Relaxed structures: LiAlSi

Biaxial strain was applied to LiAlSi in the (110) plane. Positive strain is tensile. The atoms and the rest of the lattice relaxed, so that the only stress is the imposed one.

LiAlSi (F-43m), relaxed in PBEsol (GPAW):
{"group": "F-43m", "cell": {"a": 5.913}, "sites": [["Al", "4a", 0, 0, 0], ["Li", "4b", 0, 0, 0.5], ["Si", "4d", 0.25, 0.25, 0.75]]}

LiAlSi (F-43m), relaxed in PBEsol+D3(BJ) (VASP):
{"group": "F-43m", "cell": {"a": 5.831}, "sites": [["Al", "4a", 0, 0, 0], ["Li", "4b", 0, 0, 0.5], ["Si", "4d", 0.25, 0.25, 0.75]]}

LiAlSi (F-43m), -2% biaxial strain in the (110) plane, relaxed in PBEsol (GPAW):
{"group": "Imm2", "cell": {"a": 4.098, "b": 4.216, "c": 5.795}, "sites": [["Al", "2a", 0, 0, 0.9976], ["Li", "2a", 0, 0, 0.503], ["Si", "2b", 0, 0.5, 0.7494]]}

LiAlSi (F-43m), -2% biaxial strain in the (110) plane, relaxed in PBEsol+D3(BJ) (VASP):
{"group": "Imm2", "cell": {"a": 4.041, "b": 4.158, "c": 5.714}, "sites": [["Al", "2a", 0, 0, 0.9973], ["Li", "2a", 0, 0, 0.503], ["Si", "2b", 0, 0.5, 0.7497]]}

LiAlSi (F-43m), -2% biaxial strain in the (110) plane, relaxed in LDA (SIESTA):
{"group": "Imm2", "cell": {"a": 4.066, "b": 4.182, "c": 5.751}, "sites": [["Al", "2a", 0, 0, 0.0024], ["Li", "2a", 0, 0, 0.4972], ["Si", "2b", 0, 0.5, 0.2504]]}

LiAlSi (F-43m), -1% biaxial strain in the (110) plane, relaxed in PBEsol (GPAW):
{"group": "Imm2", "cell": {"a": 4.14, "b": 4.199, "c": 5.854}, "sites": [["Al", "2a", 0, 0, 0.9987], ["Li", "2a", 0, 0, 0.5016], ["Si", "2b", 0, 0.5, 0.7497]]}

LiAlSi (F-43m), -1% biaxial strain in the (110) plane, relaxed in PBEsol+D3(BJ) (VASP):
{"group": "Imm2", "cell": {"a": 4.082, "b": 4.139, "c": 5.773}, "sites": [["Al", "2a", 0, 0, 0.0012], ["Li", "2a", 0, 0, 0.4985], ["Si", "2b", 0, 0.5, 0.2502]]}

LiAlSi (F-43m), -1% biaxial strain in the (110) plane, relaxed in LDA (SIESTA):
{"group": "Imm2", "cell": {"a": 4.108, "b": 4.166, "c": 5.81}, "sites": [["Al", "2a", 0, 0, 0.9988], ["Li", "2a", 0, 0, 0.5014], ["Si", "2b", 0, 0.5, 0.7498]]}

LiAlSi (F-43m), +1% biaxial strain in the (110) plane, relaxed in PBEsol (GPAW):
{"group": "Imm2", "cell": {"a": 4.164, "b": 4.223, "c": 5.972}, "sites": [["Al", "2a", 0, 0, 0.0011], ["Li", "2a", 0, 0, 0.4984], ["Si", "2b", 0, 0.5, 0.2504]]}

LiAlSi (F-43m), +1% biaxial strain in the (110) plane, relaxed in PBEsol+D3(BJ) (VASP):
{"group": "Imm2", "cell": {"a": 4.107, "b": 4.164, "c": 5.889}, "sites": [["Al", "2a", 0, 0, 0.0013], ["Li", "2a", 0, 0, 0.4984], ["Si", "2b", 0, 0.5, 0.2503]]}

LiAlSi (F-43m), +1% biaxial strain in the (110) plane, relaxed in LDA (SIESTA):
{"group": "Imm2", "cell": {"a": 4.133, "b": 4.191, "c": 5.927}, "sites": [["Al", "2a", 0, 0, 0.9989], ["Li", "2a", 0, 0, 0.5014], ["Si", "2b", 0, 0.5, 0.7497]]}

LiAlSi (F-43m), +2% biaxial strain in the (110) plane, relaxed in PBEsol (GPAW):
{"group": "Imm2", "cell": {"a": 4.149, "b": 4.265, "c": 6.032}, "sites": [["Al", "2a", 0, 0, 0.002], ["Li", "2a", 0, 0, 0.497], ["Si", "2b", 0, 0.5, 0.251]]}

LiAlSi (F-43m), +2% biaxial strain in the (110) plane, relaxed in PBEsol+D3(BJ) (VASP):
{"group": "Imm2", "cell": {"a": 4.092, "b": 4.206, "c": 5.948}, "sites": [["Al", "2a", 0, 0, 0.0023], ["Li", "2a", 0, 0, 0.4969], ["Si", "2b", 0, 0.5, 0.2507]]}

LiAlSi (F-43m), +2% biaxial strain in the (110) plane, relaxed in r2SCAN (GPAW):
{"group": "Imm2", "cell": {"a": 4.164, "b": 4.274, "c": 6.045}, "sites": [["Al", "2a", 0, 0, 0.9986], ["Li", "2a", 0, 0, 0.5025], ["Si", "2b", 0, 0.5, 0.7489]]}

LiAlSi (F-43m), +2% biaxial strain in the (110) plane, relaxed in LDA (SIESTA):
{"group": "Imm2", "cell": {"a": 4.119, "b": 4.232, "c": 5.986}, "sites": [["Al", "2a", 0, 0, 0.002], ["Li", "2a", 0, 0, 0.4973], ["Si", "2b", 0, 0.5, 0.2507]]}

LiAlSi (F-43m), +2% biaxial strain in the (110) plane, other dimensions held, relaxed in PBEsol (GPAW):
{"group": "Imm2", "cell": {"a": 4.181, "b": 4.265, "c": 6.032}, "sites": [["Al", "2a", 0, 0, 0.0014], ["Li", "2a", 0, 0, 0.4979], ["Si", "2b", 0, 0.5, 0.2507]]}

LiAlSi (F-43m), +2% biaxial strain in the (110) plane, other dimensions held, relaxed in PBEsol+D3(BJ) (VASP):
{"group": "Imm2", "cell": {"a": 4.123, "b": 4.206, "c": 5.948}, "sites": [["Al", "2a", 0, 0, 0.0017], ["Li", "2a", 0, 0, 0.4978], ["Si", "2b", 0, 0.5, 0.2505]]}

LiAlSi (F-43m), +2% biaxial strain in the (110) plane, other dimensions held, relaxed in LDA (SIESTA):
{"group": "Imm2", "cell": {"a": 4.149, "b": 4.232, "c": 5.986}, "sites": [["Al", "2a", 0, 0, 0.0014], ["Li", "2a", 0, 0, 0.498], ["Si", "2b", 0, 0.5, 0.2506]]}
